Relaxed structures: Zn4SSe2Te

A uniaxial stress strained Zn4SSe2Te along [100]. Positive strain is tensile. The atoms and the rest of the lattice relaxed, so that the only stress is the imposed one.

Zn4SSe2Te (I-4), +0.75% uniaxial strain along [100], relaxed in PBE (VASP):
{"group": "C2", "cell": {"a": 8.194, "b": 11.501, "c": 5.764, "beta": 134.71}, "sites": [["S", "2a", 0, 0, 0], ["Se", "2a", 0, 0.5, 0], ["Se", "2b", 0, 0.75, 0.5], ["Te", "2b", 0, 0.25, 0.5], ["Zn", "4c", 0.2303, 0.8826, 0.9781], ["Zn", "4c", 0.2477, 0.6174, 0.5175]]}

Zn4SSe2Te (I-4), +1.5% uniaxial strain along [100], relaxed in PBE (VASP):
{"group": "C2", "cell": {"a": 8.214, "b": 11.47, "c": 5.749, "beta": 134.42}, "sites": [["S", "2a", 0, 0, 0], ["Se", "2a", 0, 0.5, 0], ["Se", "2b", 0, 0.25, 0.5], ["Te", "2b", 0, 0.75, 0.5], ["Zn", "4c", 0.2304, 0.1174, 0.4825], ["Zn", "4c", 0.2477, 0.3826, 0.978]]}

Zn4SSe2Te (I-4), +2.25% uniaxial strain along [100], relaxed in PBE (VASP):
{"group": "C2", "cell": {"a": 8.235, "b": 11.44, "c": 5.735, "beta": 134.14}, "sites": [["S", "2a", 0, 0, 0], ["Se", "2a", 0, 0.5, 0], ["Se", "2b", 0, 0.25, 0.5], ["Te", "2b", 0, 0.7499, 0.5], ["Zn", "4c", 0.2304, 0.1174, 0.4825], ["Zn", "4c", 0.2476, 0.3826, 0.9779]]}

Zn4SSe2Te (I-4), +2.25% uniaxial strain along [100], other dimensions held, relaxed in PBE (VASP):
{"group": "C2", "cell": {"a": 8.266, "b": 11.532, "c": 5.78, "beta": 134.36}, "sites": [["S", "2a", 0, 0, 0], ["Se", "2a", 0, 0.5, 0], ["Se", "2b", 0, 0.75, 0.5], ["Te", "2b", 0, 0.25, 0.5], ["Zn", "4c", 0.2305, 0.8825, 0.9785], ["Zn", "4c", 0.2477, 0.6175, 0.5172]]}
